Computed properties of InGa4N2As3 (R3m)

The starting structure is that of GaAs (F-43m), with 2/5 of the As replaced by N and 1/5 of the Ga replaced by In in one ordered arrangement.

VASP relaxed the cell in r2SCAN, with PBE PAW potentials (N, Ga_d, As, In_d), a 520 eV cutoff, Gaussian smearing of 0.1 eV. A copy was also relaxed with PBEsol (VASP) and the machine-learned potential PET-OMat-S.

Computing times, on virtual CPUs of a shared Intel Xeon server
Method | k-points | One run
r2SCAN (VASP) | 9×9×9 | 4.3 min on 6 CPUs
PBEsol (VASP) | 9×9×9 | 5.6 min on 2 CPUs
revTPSS (VASP) | 9×9×9 | 17 min on 2 CPUs
HSE06 (VASP) | 8×8×8 | 2.2 h on 16 CPUs
PET-OMat-S | n/a | under 1 s on 1 CPU
One run is the wall time to compute the 10-atom cell from scratch, at fixed geometry with those k-points, plus any analysis of its bands, orbitals and charges, which differs between methods. HSE06 (VASP) takes its exact exchange from every second k-point along each axis.

The crystal is trigonal (R3m). Its primitive cell in JSON:
{"lattice_angstrom": [[1.8741, 3.2461, 0.0], [-1.8741, 3.2461, 0.0], [0.0, -2.1641, 15.591]], "species": ["N", "N", "Ga", "Ga", "Ga", "Ga", "As", "As", "As", "In"], "fractional": [[0.5402, 0.5402, 0.6207], [0.1547, 0.1547, 0.464], [0.9992, 0.9992, 0.9975], [0.1959, 0.1959, 0.5877], [0.8106, 0.8106, 0.4318], [0.4049, 0.4049, 0.2147], [0.9476, 0.9476, 0.8427], [0.7582, 0.7582, 0.2746], [0.3527, 0.3527, 0.0582], [0.586, 0.586, 0.7581]]}

In has 3 As at 2.53 and 1 N at 2.14 Å.

Formation energy (eV/atom): r2SCAN gives −0.101, PBEsol gives −0.015, PET-OMat-S gives −0.001
Volume per atom (Å³): r2SCAN gives 18.97, PBEsol gives 18.84, PET-OMat-S gives 19.67
Bulk modulus (GPa): PET-OMat-S gives 70

It has no band gap in r2SCAN. It has none in HSE06 either.

At 0 K, PET-OMat-S finds no imaginary vibration in a supercell of 40 atoms.